Relaxed structures: Ag3In

One point defect at a time was put into Ag3In: In interstitial; O interstitial. The perfect cell has 32 atoms. Its lattice was held, and the atoms relaxed.

A neutral In interstitial in Ag3In (Pm-3m), 32-atom cell, relaxed in PBE (VASP):
{"group": "Pm-3m", "cell": {"a": 8.468}, "sites": [["Ag", "6e", 0, 0, 0.3158], ["Ag", "6f", 0.2585, 0.5, 0.5], ["Ag", "12h", 0, 0.27, 0.5], ["In", "1a", 0, 0, 0], ["In", "8g", 0.2455, 0.2455, 0.2455]]}

A neutral O interstitial in Ag3In (Pm-3m), 32-atom cell, relaxed in PBE (VASP):
{"group": "P4/mmm", "cell": {"a": 8.468, "c": 8.468}, "sites": [["Ag", "4l", 0, 0.2791, 0], ["Ag", "4m", 0, 0.2556, 0.5], ["Ag", "4n", 0.2577, 0.5, 0], ["Ag", "4o", 0.2521, 0.5, 0.5], ["Ag", "8r", 0.2493, 0.2493, 0.2511], ["In", "2g", 0, 0, 0.2635], ["In", "2h", 0.5, 0.5, 0.2522], ["In", "4i", 0, 0.5, 0.2556], ["O", "1a", 0, 0, 0]]}
